Relaxed structures: Ga4GeSb2Se

In Ga4GeSb2Se, one Sb atom in 10 was replaced by S, Sn or Bi. All runs used one cell of 40 atoms, in which the atoms and the lattice relaxed.

Ga4GeSb2Se (I-42m), relaxed in r2SCAN+D3(BJ)-ATM:
{"group": "I-42m", "cell": {"a": 5.921, "c": 11.858}, "sites": [["Ga", "8i", 0.2393, 0.2393, 0.8817], ["Ge", "2a", 0, 0, 0], ["Sb", "4d", 0, 0.5, 0.25], ["Se", "2b", 0, 0, 0.5]]}

S substituting for Sb in Ga4GeSb2Se (I-42m), 1 in 10, relaxed in r2SCAN:
{"group": "I-4", "cell": {"a": 13.247, "c": 11.906}, "sites": [["Ga", "8g", 0.0393, 0.8542, 0.8741], ["Ga", "8g", 0.046, 0.3566, 0.1305], ["Ga", "8g", 0.0543, 0.3426, 0.636], ["Ga", "8g", 0.0549, 0.851, 0.3687], ["Ga", "8g", 0.2452, 0.2515, 0.8673], ["Ge", "2c", 0, 0.5, 0.25], ["Ge", "8g", 0.1026, 0.1964, 0.7524], ["S", "2a", 0, 0, 0], ["Sb", "2b", 0, 0, 0.5], ["Sb", "8g", 0.0969, 0.6986, 0.5008], ["Sb", "8g", 0.1021, 0.7031, 0.9998], ["Se", "2d", 0, 0.5, 0.75], ["Se", "8g", 0.0977, 0.1975, 0.2454]]}

S substituting for Sb in Ga4GeSb2Se (I-42m), 1 in 10, relaxed in PBEsol:
{"group": "I-4", "cell": {"a": 13.206, "c": 11.865}, "sites": [["Ga", "8g", 0.0394, 0.8546, 0.8747], ["Ga", "8g", 0.046, 0.3559, 0.1306], ["Ga", "8g", 0.0541, 0.8507, 0.3685], ["Ga", "8g", 0.0543, 0.3431, 0.6365], ["Ga", "8g", 0.2462, 0.2524, 0.8667], ["Ge", "2c", 0, 0.5, 0.25], ["Ge", "8g", 0.1029, 0.1963, 0.7526], ["S", "2a", 0, 0, 0], ["Sb", "2b", 0, 0, 0.5], ["Sb", "8g", 0.0967, 0.6984, 0.5008], ["Sb", "8g", 0.1026, 0.7031, 0], ["Se", "2d", 0, 0.5, 0.75], ["Se", "8g", 0.0976, 0.1972, 0.245]]}

S substituting for Sb in Ga4GeSb2Se (I-42m), 1 in 10, relaxed in r2SCAN+D3(BJ)-ATM:
{"group": "I-4", "cell": {"a": 13.192, "c": 11.855}, "sites": [["Ga", "8g", 0.0392, 0.8545, 0.874], ["Ga", "8g", 0.0459, 0.3565, 0.1305], ["Ga", "8g", 0.0545, 0.3427, 0.6362], ["Ga", "8g", 0.0548, 0.8509, 0.3686], ["Ga", "8g", 0.2455, 0.2517, 0.8671], ["Ge", "2c", 0, 0.5, 0.25], ["Ge", "8g", 0.1028, 0.1964, 0.7525], ["S", "2a", 0, 0, 0], ["Sb", "2b", 0, 0, 0.5], ["Sb", "8g", 0.0968, 0.6985, 0.5009], ["Sb", "8g", 0.1021, 0.7033, 0.9997], ["Se", "2d", 0, 0.5, 0.75], ["Se", "8g", 0.0977, 0.1974, 0.2453]]}

Sn substituting for Sb in Ga4GeSb2Se (I-42m), 1 in 10, relaxed in r2SCAN:
{"group": "I-4", "cell": {"a": 13.298, "c": 11.9}, "sites": [["Ga", "8g", 0.0437, 0.851, 0.8689], ["Ga", "8g", 0.0478, 0.3561, 0.1321], ["Ga", "8g", 0.0516, 0.3435, 0.6312], ["Ga", "8g", 0.0568, 0.8522, 0.3679], ["Ga", "8g", 0.2434, 0.2461, 0.8686], ["Ge", "2c", 0, 0.5, 0.25], ["Ge", "8g", 0.099, 0.2005, 0.7503], ["Sb", "2b", 0, 0, 0.5], ["Sb", "8g", 0.0988, 0.7002, 0.9986], ["Sb", "8g", 0.101, 0.7002, 0.5], ["Se", "2d", 0, 0.5, 0.75], ["Se", "8g", 0.1005, 0.2008, 0.2514], ["Sn", "2a", 0, 0, 0]]}

Sn substituting for Sb in Ga4GeSb2Se (I-42m), 1 in 10, relaxed in PBEsol:
{"group": "I-4", "cell": {"a": 13.256, "c": 11.856}, "sites": [["Ga", "8g", 0.0447, 0.8515, 0.8684], ["Ga", "8g", 0.0481, 0.3554, 0.1324], ["Ga", "8g", 0.0513, 0.3442, 0.6314], ["Ga", "8g", 0.0562, 0.852, 0.3676], ["Ga", "8g", 0.244, 0.246, 0.8685], ["Ge", "2c", 0, 0.5, 0.25], ["Ge", "8g", 0.0989, 0.2005, 0.7504], ["Sb", "2b", 0, 0, 0.5], ["Sb", "8g", 0.0986, 0.7002, 0.9983], ["Sb", "8g", 0.1011, 0.7003, 0.5], ["Se", "2d", 0, 0.5, 0.75], ["Se", "8g", 0.1005, 0.2008, 0.2515], ["Sn", "2a", 0, 0, 0]]}

Sn substituting for Sb in Ga4GeSb2Se (I-42m), 1 in 10, relaxed in r2SCAN+D3(BJ)-ATM:
{"group": "I-4", "cell": {"a": 13.244, "c": 11.848}, "sites": [["Ga", "8g", 0.044, 0.8511, 0.8687], ["Ga", "8g", 0.0479, 0.3559, 0.1323], ["Ga", "8g", 0.0515, 0.3436, 0.6314], ["Ga", "8g", 0.0566, 0.8522, 0.3677], ["Ga", "8g", 0.2436, 0.2461, 0.8685], ["Ge", "2c", 0, 0.5, 0.25], ["Ge", "8g", 0.099, 0.2005, 0.7504], ["Sb", "2b", 0, 0, 0.5], ["Sb", "8g", 0.0988, 0.7002, 0.9985], ["Sb", "8g", 0.101, 0.7003, 0.5], ["Se", "2d", 0, 0.5, 0.75], ["Se", "8g", 0.1005, 0.2008, 0.2514], ["Sn", "2a", 0, 0, 0]]}

Bi substituting for Sb in Ga4GeSb2Se (I-42m), 1 in 10, relaxed in r2SCAN:
{"group": "I-4", "cell": {"a": 13.317, "c": 11.928}, "sites": [["Bi", "2a", 0, 0, 0], ["Ga", "8g", 0.0448, 0.845, 0.8651], ["Ga", "8g", 0.0483, 0.3567, 0.1319], ["Ga", "8g", 0.0518, 0.3438, 0.6307], ["Ga", "8g", 0.0567, 0.8523, 0.3688], ["Ga", "8g", 0.243, 0.247, 0.8689], ["Ge", "2c", 0, 0.5, 0.25], ["Ge", "8g", 0.1002, 0.2006, 0.7489], ["Sb", "2b", 0, 0, 0.5], ["Sb", "8g", 0.0994, 0.6994, 0.0002], ["Sb", "8g", 0.1006, 0.7001, 0.5], ["Se", "2d", 0, 0.5, 0.75], ["Se", "8g", 0.1006, 0.2009, 0.2514]]}

Bi substituting for Sb in Ga4GeSb2Se (I-42m), 1 in 10, relaxed in PBEsol:
{"group": "I-4", "cell": {"a": 13.282, "c": 11.916}, "sites": [["Bi", "2a", 0, 0, 0], ["Ga", "8g", 0.0456, 0.8451, 0.8643], ["Ga", "8g", 0.0486, 0.3559, 0.1325], ["Ga", "8g", 0.0516, 0.3446, 0.6312], ["Ga", "8g", 0.0558, 0.852, 0.3683], ["Ga", "8g", 0.2437, 0.2472, 0.8685], ["Ge", "2c", 0, 0.5, 0.25], ["Ge", "8g", 0.1003, 0.2006, 0.7488], ["Sb", "2b", 0, 0, 0.5], ["Sb", "8g", 0.0993, 0.6995, 0.0002], ["Sb", "8g", 0.1005, 0.7001, 0.5], ["Se", "2d", 0, 0.5, 0.75], ["Se", "8g", 0.1006, 0.201, 0.2516]]}

Bi substituting for Sb in Ga4GeSb2Se (I-42m), 1 in 10, relaxed in r2SCAN+D3(BJ)-ATM:
{"group": "I-4", "cell": {"a": 13.262, "c": 11.879}, "sites": [["Bi", "2a", 0, 0, 0], ["Ga", "8g", 0.045, 0.845, 0.8649], ["Ga", "8g", 0.0484, 0.3565, 0.1321], ["Ga", "8g", 0.0518, 0.3439, 0.6308], ["Ga", "8g", 0.0566, 0.8522, 0.3687], ["Ga", "8g", 0.2431, 0.247, 0.8688], ["Ge", "2c", 0, 0.5, 0.25], ["Ge", "8g", 0.1002, 0.2006, 0.7488], ["Sb", "2b", 0, 0, 0.5], ["Sb", "8g", 0.0994, 0.6994, 0.0002], ["Sb", "8g", 0.1006, 0.7001, 0.5], ["Se", "2d", 0, 0.5, 0.75], ["Se", "8g", 0.1006, 0.2009, 0.2515]]}
